Relaxed structures: Zn2TiGeO6

In Zn2TiGeO6, every Ge atom was replaced by Zr, Sn, Hf or Pb. Each began in the structure of Zn2TiGeO6, and the atoms and the lattice relaxed within its symmetry.

Zn2TiGeO6 (R3), relaxed in N12 (VASP):
{"group": "R3", "cell": {"a": 5.029, "c": 13.348}, "sites": [["Ge", "3a", 0, 0, 0.7847], ["O", "9b", 0.005, 0.381, 0.0489], ["O", "9b", 0.0158, 0.6287, 0.545], ["Ti", "3a", 0, 0, 0.2806], ["Zn", "3a", 0, 0, 0.0107], ["Zn", "3a", 0, 0, 0.4982]]}

Zn2TiGeO6 (R3), relaxed in r2SCAN+rVV10 (our DFT code):
{"group": "R3", "cell": {"a": 5.038, "c": 13.34}, "sites": [["Ge", "3a", 0, 0, 0.2146], ["O", "9b", 0.0472, 0.3378, 0.2852], ["O", "9b", 0.0533, 0.7038, 0.7889], ["Ti", "3a", 0, 0, 0.7187], ["Zn", "3a", 0, 0, 0.5], ["Zn", "3a", 0, 0, 0.9885]]}

Zn2TiGeO6 (R3), relaxed in PBE0+SOC (our DFT code):
{"group": "R3", "cell": {"a": 5.042, "c": 13.372}, "sites": [["Ge", "3a", 0, 0, 0.7852], ["O", "9b", 0.0046, 0.3821, 0.0483], ["O", "9b", 0.015, 0.6265, 0.5446], ["Ti", "3a", 0, 0, 0.2809], ["Zn", "3a", 0, 0, 0.0116], ["Zn", "3a", 0, 0, 0.4995]]}

Zn2TiGeO6 (R3), relaxed in WC (SIESTA):
{"group": "R3", "cell": {"a": 5.078, "c": 13.374}, "sites": [["Ge", "3a", 0, 0, 0.7834], ["O", "9b", 0.0102, 0.3824, 0.0486], ["O", "9b", 0.0163, 0.6303, 0.546], ["Ti", "3a", 0, 0, 0.2797], ["Zn", "3a", 0, 0, 0.01], ["Zn", "3a", 0, 0, 0.4989]]}

Zn2ZrTiO6 (R3), relaxed in HSE06 (our DFT code):
{"group": "R3", "cell": {"a": 5.191, "c": 14.023}, "sites": [["O", "9b", 0.0341, 0.6992, 0.7827], ["O", "9b", 0.0444, 0.363, 0.2867], ["Ti", "3a", 0, 0, 0.7183], ["Zn", "3a", 0, 0, 0.5008], ["Zn", "3a", 0, 0, 0.9984], ["Zr", "3a", 0, 0, 0.2186]]}

Zn2ZrTiO6 (R3), relaxed in PBEsol (our DFT code):
{"group": "R3", "cell": {"a": 5.18, "c": 14.007}, "sites": [["O", "9b", 0.0028, 0.637, 0.5508], ["O", "9b", 0.0123, 0.3027, 0.3802], ["Ti", "3a", 0, 0, 0.2814], ["Zn", "3a", 0, 0, 0.0015], ["Zn", "3a", 0, 0, 0.4986], ["Zr", "3a", 0, 0, 0.7814]]}

Zn2ZrTiO6 (R3), relaxed in r2SCAN (our DFT code):
{"group": "R3", "cell": {"a": 5.194, "c": 14.042}, "sites": [["O", "9b", 0.032, 0.696, 0.7824], ["O", "9b", 0.0424, 0.3641, 0.2863], ["Ti", "3a", 0, 0, 0.7187], ["Zn", "3a", 0, 0, 0.5013], ["Zn", "3a", 0, 0, 0.999], ["Zr", "3a", 0, 0, 0.2191]]}

Zn2ZrTiO6 (R3), relaxed in N12 (VASP):
{"group": "R3", "cell": {"a": 5.169, "c": 13.969}, "sites": [["O", "9b", 0.0334, 0.6973, 0.7823], ["O", "9b", 0.0433, 0.363, 0.286], ["Ti", "3a", 0, 0, 0.7192], ["Zn", "3a", 0, 0, 0.502], ["Zn", "3a", 0, 0, 0.9989], ["Zr", "3a", 0, 0, 0.2194]]}

Zn2ZrTiO6 (R3), relaxed in r2SCAN+rVV10 (our DFT code):
{"group": "R3", "cell": {"a": 5.184, "c": 13.987}, "sites": [["O", "9b", 0.0032, 0.6378, 0.551], ["O", "9b", 0.0109, 0.3019, 0.3804], ["Ti", "3a", 0, 0, 0.2814], ["Zn", "3a", 0, 0, 0.0007], ["Zn", "3a", 0, 0, 0.4988], ["Zr", "3a", 0, 0, 0.7808]]}

Zn2ZrTiO6 (R3), relaxed in PBE0+SOC (our DFT code):
{"group": "R3", "cell": {"a": 5.19, "c": 14.019}, "sites": [["O", "9b", 0.034, 0.6991, 0.7827], ["O", "9b", 0.0444, 0.363, 0.2867], ["Ti", "3a", 0, 0, 0.7184], ["Zn", "3a", 0, 0, 0.5007], ["Zn", "3a", 0, 0, 0.9982], ["Zr", "3a", 0, 0, 0.2187]]}

Zn2TiSnO6 (R3), relaxed in HSE06 (our DFT code):
{"group": "R3", "cell": {"a": 5.178, "c": 13.815}, "sites": [["O", "9b", 0.0371, 0.6998, 0.785], ["O", "9b", 0.0463, 0.3606, 0.287], ["Sn", "3a", 0, 0, 0.2153], ["Ti", "3a", 0, 0, 0.7185], ["Zn", "3a", 0, 0, 0.5024], ["Zn", "3a", 0, 0, 0.9921]]}

Zn2TiSnO6 (R3), relaxed in r2SCAN (our DFT code):
{"group": "R3", "cell": {"a": 5.183, "c": 13.825}, "sites": [["O", "9b", 0.0049, 0.6364, 0.5483], ["O", "9b", 0.0169, 0.3055, 0.3798], ["Sn", "3a", 0, 0, 0.7847], ["Ti", "3a", 0, 0, 0.2813], ["Zn", "3a", 0, 0, 0.0081], ["Zn", "3a", 0, 0, 0.4974]]}

Zn2TiSnO6 (R3), relaxed in N12 (VASP):
{"group": "R3", "cell": {"a": 5.168, "c": 13.776}, "sites": [["O", "9b", 0.0043, 0.6358, 0.5486], ["O", "9b", 0.0165, 0.3045, 0.3801], ["Sn", "3a", 0, 0, 0.7844], ["Ti", "3a", 0, 0, 0.2809], ["Zn", "3a", 0, 0, 0.0081], ["Zn", "3a", 0, 0, 0.4964]]}

Zn2TiSnO6 (R3), relaxed in r2SCAN+rVV10 (our DFT code):
{"group": "R3", "cell": {"a": 5.173, "c": 13.772}, "sites": [["O", "9b", 0.0351, 0.6964, 0.785], ["O", "9b", 0.0447, 0.3616, 0.2868], ["Sn", "3a", 0, 0, 0.2155], ["Ti", "3a", 0, 0, 0.7186], ["Zn", "3a", 0, 0, 0.5023], ["Zn", "3a", 0, 0, 0.9924]]}

Zn2TiSnO6 (R3), relaxed in PBE0+SOC (our DFT code):
{"group": "R3", "cell": {"a": 5.177, "c": 13.808}, "sites": [["O", "9b", 0.0039, 0.6336, 0.5483], ["O", "9b", 0.019, 0.3061, 0.3796], ["Sn", "3a", 0, 0, 0.7847], ["Ti", "3a", 0, 0, 0.2815], ["Zn", "3a", 0, 0, 0.0082], ["Zn", "3a", 0, 0, 0.4978]]}

Zn2HfTiO6 (R3), relaxed in PBEsol (our DFT code):
{"group": "R3", "cell": {"a": 5.173, "c": 13.967}, "sites": [["Hf", "3a", 0, 0, 0.2172], ["O", "9b", 0.0338, 0.6972, 0.7834], ["O", "9b", 0.0436, 0.3616, 0.2868], ["Ti", "3a", 0, 0, 0.7182], ["Zn", "3a", 0, 0, 0.5013], ["Zn", "3a", 0, 0, 0.9968]]}

Zn2HfTiO6 (R3), relaxed in r2SCAN (our DFT code):
{"group": "R3", "cell": {"a": 5.183, "c": 13.994}, "sites": [["Hf", "3a", 0, 0, 0.7825], ["O", "9b", 0.0033, 0.6362, 0.55], ["O", "9b", 0.0152, 0.3053, 0.38], ["Ti", "3a", 0, 0, 0.2818], ["Zn", "3a", 0, 0, 0.0029], ["Zn", "3a", 0, 0, 0.4988]]}

Zn2HfTiO6 (R3), relaxed in N12 (VASP):
{"group": "R3", "cell": {"a": 5.153, "c": 13.903}, "sites": [["Hf", "3a", 0, 0, 0.7824], ["O", "9b", 0.0039, 0.6346, 0.5499], ["O", "9b", 0.0183, 0.3075, 0.3804], ["Ti", "3a", 0, 0, 0.2812], ["Zn", "3a", 0, 0, 0.0032], ["Zn", "3a", 0, 0, 0.4981]]}

Zn2HfTiO6 (R3), relaxed in r2SCAN+rVV10 (our DFT code):
{"group": "R3", "cell": {"a": 5.173, "c": 13.939}, "sites": [["Hf", "3a", 0, 0, 0.7824], ["O", "9b", 0.0039, 0.6367, 0.55], ["O", "9b", 0.0146, 0.3047, 0.38], ["Ti", "3a", 0, 0, 0.2819], ["Zn", "3a", 0, 0, 0.0026], ["Zn", "3a", 0, 0, 0.4989]]}

Zn2HfTiO6 (R3), relaxed in PBE0+SOC (our DFT code):
{"group": "R3", "cell": {"a": 5.185, "c": 13.981}, "sites": [["Hf", "3a", 0, 0, 0.7827], ["O", "9b", 0.002, 0.6335, 0.5498], ["O", "9b", 0.0169, 0.3052, 0.3795], ["Ti", "3a", 0, 0, 0.2821], ["Zn", "3a", 0, 0, 0.0035], ["Zn", "3a", 0, 0, 0.4994]]}

Zn2TiPbO6 (R3), relaxed in PBEsol (our DFT code):
{"group": "R3", "cell": {"a": 5.259, "c": 14.013}, "sites": [["O", "9b", 0.0076, 0.2909, 0.6193], ["O", "9b", 0.0237, 0.6901, 0.7807], ["Pb", "3a", 0, 0, 0.221], ["Ti", "3a", 0, 0, 0.7207], ["Zn", "3a", 0, 0, 0.5035], ["Zn", "3a", 0, 0, 0.9989]]}

Zn2TiPbO6 (R3), relaxed in r2SCAN (our DFT code):
{"group": "R3", "cell": {"a": 5.261, "c": 14.039}, "sites": [["O", "9b", 0.0006, 0.6427, 0.5525], ["O", "9b", 0.0478, 0.3752, 0.0474], ["Pb", "3a", 0, 0, 0.7792], ["Ti", "3a", 0, 0, 0.2796], ["Zn", "3a", 0, 0, 0.0008], ["Zn", "3a", 0, 0, 0.4965]]}

Zn2TiPbO6 (R3), relaxed in N12 (VASP):
{"group": "R3", "cell": {"a": 5.248, "c": 14.003}, "sites": [["O", "9b", 0.0003, 0.6424, 0.4472], ["O", "9b", 0.0063, 0.2905, 0.6192], ["Pb", "3a", 0, 0, 0.221], ["Ti", "3a", 0, 0, 0.7208], ["Zn", "3a", 0, 0, 0.5043], ["Zn", "3a", 0, 0, 0.9991]]}

Zn2TiPbO6 (R3), relaxed in r2SCAN+rVV10 (our DFT code):
{"group": "R3", "cell": {"a": 5.25, "c": 13.975}, "sites": [["O", "9b", 0.0067, 0.2915, 0.6191], ["O", "9b", 0.0249, 0.6901, 0.7808], ["Pb", "3a", 0, 0, 0.2212], ["Ti", "3a", 0, 0, 0.7203], ["Zn", "3a", 0, 0, 0.5032], ["Zn", "3a", 0, 0, 0.9998]]}

Zn2TiPbO6 (R3), relaxed in PBE0+SOC (our DFT code):
{"group": "R3", "cell": {"a": 5.248, "c": 14.012}, "sites": [["O", "9b", 0.0003, 0.6391, 0.448], ["O", "9b", 0.0004, 0.2897, 0.6195], ["Pb", "3a", 0, 0, 0.2202], ["Ti", "3a", 0, 0, 0.7201], ["Zn", "3a", 0, 0, 0.5031], ["Zn", "3a", 0, 0, 0.9981]]}

Zn2TiPbO6 (R3), relaxed in WC (SIESTA):
{"group": "R3", "cell": {"a": 5.286, "c": 13.975}, "sites": [["O", "9b", 0.0163, 0.2901, 0.6179], ["O", "9b", 0.0256, 0.6885, 0.7786], ["Pb", "3a", 0, 0, 0.2257], ["Ti", "3a", 0, 0, 0.7223], ["Zn", "3a", 0, 0, 0.0038], ["Zn", "3a", 0, 0, 0.5031]]}

Zn2TiSnO6 (R3), held on the lattice of Zn2TiGeO6, relaxed in HSE06 (our DFT code):
{"group": "R3", "cell": {"a": 5.043, "c": 13.377}, "sites": [["O", "9b", 0.0078, 0.6386, 0.549], ["O", "9b", 0.0152, 0.3035, 0.3797], ["Sn", "3a", 0, 0, 0.7836], ["Ti", "3a", 0, 0, 0.2822], ["Zn", "3a", 0, 0, 0.0044], ["Zn", "3a", 0, 0, 0.4995]]}

Zn2TiSnO6 (R3), held on the lattice of Zn2TiGeO6, relaxed in PBEsol (our DFT code):
{"group": "R3", "cell": {"a": 5.046, "c": 13.388}, "sites": [["O", "9b", 0.0087, 0.642, 0.5493], ["O", "9b", 0.0116, 0.3009, 0.38], ["Sn", "3a", 0, 0, 0.783], ["Ti", "3a", 0, 0, 0.2814], ["Zn", "3a", 0, 0, 0.0044], ["Zn", "3a", 0, 0, 0.4988]]}

Zn2TiSnO6 (R3), held on the lattice of Zn2TiGeO6, relaxed in r2SCAN (our DFT code):
{"group": "R3", "cell": {"a": 5.047, "c": 13.392}, "sites": [["O", "9b", 0.009, 0.6414, 0.5491], ["O", "9b", 0.0129, 0.3027, 0.3801], ["Sn", "3a", 0, 0, 0.7834], ["Ti", "3a", 0, 0, 0.2818], ["Zn", "3a", 0, 0, 0.0042], ["Zn", "3a", 0, 0, 0.4989]]}

Zn2TiSnO6 (R3), held on the lattice of Zn2TiGeO6, relaxed in N12 (VASP):
{"group": "R3", "cell": {"a": 5.029, "c": 13.349}, "sites": [["O", "9b", 0.009, 0.6408, 0.5496], ["O", "9b", 0.0127, 0.3015, 0.3803], ["Sn", "3a", 0, 0, 0.7829], ["Ti", "3a", 0, 0, 0.2815], ["Zn", "3a", 0, 0, 0.0035], ["Zn", "3a", 0, 0, 0.4982]]}

Zn2TiSnO6 (R3), held on the lattice of Zn2TiGeO6, relaxed in r2SCAN+rVV10 (our DFT code):
{"group": "R3", "cell": {"a": 5.038, "c": 13.341}, "sites": [["O", "9b", 0.0342, 0.6915, 0.7841], ["O", "9b", 0.0436, 0.3645, 0.2865], ["Sn", "3a", 0, 0, 0.2169], ["Ti", "3a", 0, 0, 0.7184], ["Zn", "3a", 0, 0, 0.501], ["Zn", "3a", 0, 0, 0.996]]}

Zn2TiSnO6 (R3), held on the lattice of Zn2TiGeO6, relaxed in PBE0+SOC (our DFT code):
{"group": "R3", "cell": {"a": 5.042, "c": 13.372}, "sites": [["O", "9b", 0.0078, 0.6387, 0.5489], ["O", "9b", 0.0151, 0.3034, 0.3797], ["Sn", "3a", 0, 0, 0.7835], ["Ti", "3a", 0, 0, 0.2822], ["Zn", "3a", 0, 0, 0.0045], ["Zn", "3a", 0, 0, 0.4996]]}
